Relaxed structures: Cd5HgSSe5

In Cd5HgSSe5, one Se atom in 20 (site 2 of 3) was replaced by P or Sb. All runs used one cell of 48 atoms, in which the atoms and the lattice relaxed.

Cd5HgSSe5 (R3), relaxed in r2SCAN+rVV10:
{"group": "R3", "cell": {"a": 7.428, "c": 21.019}, "sites": [["Cd", "3a", 0, 0, 0.4965], ["Cd", "3a", 0, 0, 0.8363], ["Cd", "9b", 0.0052, 0.6803, 0.3347], ["Hg", "3a", 0, 0, 0.1626], ["S", "3a", 0, 0, 0.3752], ["Se", "3a", 0, 0, 0.0371], ["Se", "3a", 0, 0, 0.7102], ["Se", "9b", 0.004, 0.6689, 0.2088]]}

P substituting for Se (site 2 of 3) in Cd5HgSSe5 (R3), 1 in 20, relaxed in r2SCAN:
{"group": "R3", "cell": {"a": 14.902, "c": 21.112}, "sites": [["Cd", "3a", 0, 0, 0.4966], ["Cd", "3a", 0, 0, 0.827], ["Cd", "9b", 0.0015, 0.5002, 0.4962], ["Cd", "9b", 0.0064, 0.6722, 0.6685], ["Cd", "9b", 0.0079, 0.1621, 0.6699], ["Cd", "9b", 0.1627, 0.0021, 0.3349], ["Cd", "9b", 0.1644, 0.4932, 0.6682], ["Cd", "9b", 0.1664, 0.8323, 0.1693], ["Hg", "3a", 0, 0, 0.1639], ["Hg", "9b", 0.1655, 0.3343, 0.4957], ["P", "3a", 0, 0, 0.7089], ["S", "3a", 0, 0, 0.3752], ["S", "9b", 0.0005, 0.4994, 0.3751], ["Se", "3a", 0, 0, 0.0384], ["Se", "9b", 0.0001, 0.5007, 0.7099], ["Se", "9b", 0.0005, 0.6691, 0.8755], ["Se", "9b", 0.0007, 0.1663, 0.8759], ["Se", "9b", 0.0014, 0.1664, 0.5425], ["Se", "9b", 0.1661, 0.3346, 0.3705], ["Se", "9b", 0.167, 0.4984, 0.8755]]}

P substituting for Se (site 2 of 3) in Cd5HgSSe5 (R3), 1 in 20, relaxed in PBEsol:
{"group": "R3", "cell": {"a": 14.769, "c": 20.933}, "sites": [["Cd", "3a", 0, 0, 0.4965], ["Cd", "3a", 0, 0, 0.8271], ["Cd", "9b", 0.0016, 0.5001, 0.496], ["Cd", "9b", 0.0064, 0.6723, 0.6685], ["Cd", "9b", 0.0079, 0.1622, 0.67], ["Cd", "9b", 0.1625, 0.002, 0.3349], ["Cd", "9b", 0.1644, 0.4932, 0.6682], ["Cd", "9b", 0.1664, 0.8322, 0.1693], ["Hg", "3a", 0, 0, 0.164], ["Hg", "9b", 0.1656, 0.3341, 0.4958], ["P", "3a", 0, 0, 0.709], ["S", "3a", 0, 0, 0.3752], ["S", "9b", 0.0006, 0.4994, 0.375], ["Se", "3a", 0, 0, 0.0384], ["Se", "9b", 0, 0.5007, 0.7099], ["Se", "9b", 0.0006, 0.6692, 0.8755], ["Se", "9b", 0.0006, 0.1662, 0.8759], ["Se", "9b", 0.0014, 0.1664, 0.5426], ["Se", "9b", 0.1661, 0.3348, 0.3704], ["Se", "9b", 0.167, 0.4984, 0.8755]]}

Sb substituting for Se (site 2 of 3) in Cd5HgSSe5 (R3), 1 in 20, spin-polarized, relaxed in r2SCAN:
{"group": "R3", "cell": {"a": 15.033, "c": 21.053}, "sites": [["Cd", "3a", 0, 0, 0.4994], ["Cd", "3a", 0, 0, 0.8481], ["Cd", "9b", 0.0004, 0.5002, 0.8358], ["Cd", "9b", 0.0066, 0.6722, 0.6679], ["Cd", "9b", 0.0075, 0.1791, 0.6712], ["Cd", "9b", 0.1612, 0.0051, 0.3345], ["Cd", "9b", 0.1632, 0.4962, 0.6674], ["Cd", "9b", 0.1664, 0.8315, 0.8293], ["Hg", "3a", 0, 0, 0.1624], ["Hg", "9b", 0.0048, 0.5033, 0.1618], ["S", "3a", 0, 0, 0.377], ["S", "9b", 0.1702, 0.8297, 0.7079], ["Sb", "3a", 0, 0, 0.708], ["Se", "3a", 0, 0, 0.0358], ["Se", "9b", 0.0004, 0.1711, 0.8738], ["Se", "9b", 0.0005, 0.6682, 0.8747], ["Se", "9b", 0.006, 0.5028, 0.0363], ["Se", "9b", 0.1656, 0.8316, 0.0425], ["Se", "9b", 0.1666, 0.0005, 0.5431], ["Se", "9b", 0.167, 0.0019, 0.208]]}

Sb substituting for Se (site 2 of 3) in Cd5HgSSe5 (R3), 1 in 20, spin-polarized, relaxed in PBEsol (doubtful):
{"group": "R3", "cell": {"a": 14.855, "c": 20.977}, "sites": [["Cd", "3a", 0, 0, 0.4983], ["Cd", "3a", 0, 0, 0.8394], ["Cd", "9b", 0.0004, 0.4998, 0.4966], ["Cd", "9b", 0.0005, 0.5016, 0.8355], ["Cd", "9b", 0.0071, 0.6728, 0.6677], ["Cd", "9b", 0.0083, 0.1772, 0.6668], ["Cd", "9b", 0.1616, 0.0038, 0.3349], ["Cd", "9b", 0.1639, 0.4955, 0.6694], ["Hg", "3a", 0, 0, 0.1647], ["Hg", "9b", 0.1666, 0.3349, 0.4949], ["S", "3a", 0, 0, 0.3765], ["S", "9b", 0.1685, 0.3376, 0.7089], ["Sb", "3a", 0, 0, 0.7091], ["Se", "3a", 0, 0, 0.0388], ["Se", "9b", 0.0002, 0.6692, 0.8749], ["Se", "9b", 0.0009, 0.1697, 0.8771], ["Se", "9b", 0.001, 0.1678, 0.5404], ["Se", "9b", 0.0028, 0.501, 0.0364], ["Se", "9b", 0.1654, 0.8312, 0.0429], ["Se", "9b", 0.1672, 0.499, 0.8756]]}

Sb substituting for Se (site 2 of 3) in Cd5HgSSe5 (R3), 1 in 20, spin-polarized, relaxed in r2SCAN+rVV10:
{"group": "R3", "cell": {"a": 14.949, "c": 20.936}, "sites": [["Cd", "3a", 0, 0, 0.5], ["Cd", "3a", 0, 0, 0.8485], ["Cd", "9b", 0.0004, 0.1709, 0.0004], ["Cd", "9b", 0.0005, 0.5002, 0.8364], ["Cd", "9b", 0.0068, 0.6725, 0.6679], ["Cd", "9b", 0.0078, 0.1794, 0.6716], ["Cd", "9b", 0.1612, 0.006, 0.3344], ["Cd", "9b", 0.1664, 0.8316, 0.8293], ["Hg", "3a", 0, 0, 0.1612], ["Hg", "9b", 0.0054, 0.5036, 0.1611], ["S", "3a", 0, 0, 0.3777], ["S", "9b", 0.1705, 0.341, 0.7079], ["Sb", "3a", 0, 0, 0.7087], ["Se", "3a", 0, 0, 0.0348], ["Se", "9b", 0.0004, 0.6685, 0.8747], ["Se", "9b", 0.0065, 0.5029, 0.0357], ["Se", "9b", 0.162, 0.4953, 0.5402], ["Se", "9b", 0.1654, 0.8312, 0.0429], ["Se", "9b", 0.1666, 0.0003, 0.5436], ["Se", "9b", 0.1667, 0.0021, 0.208]]}
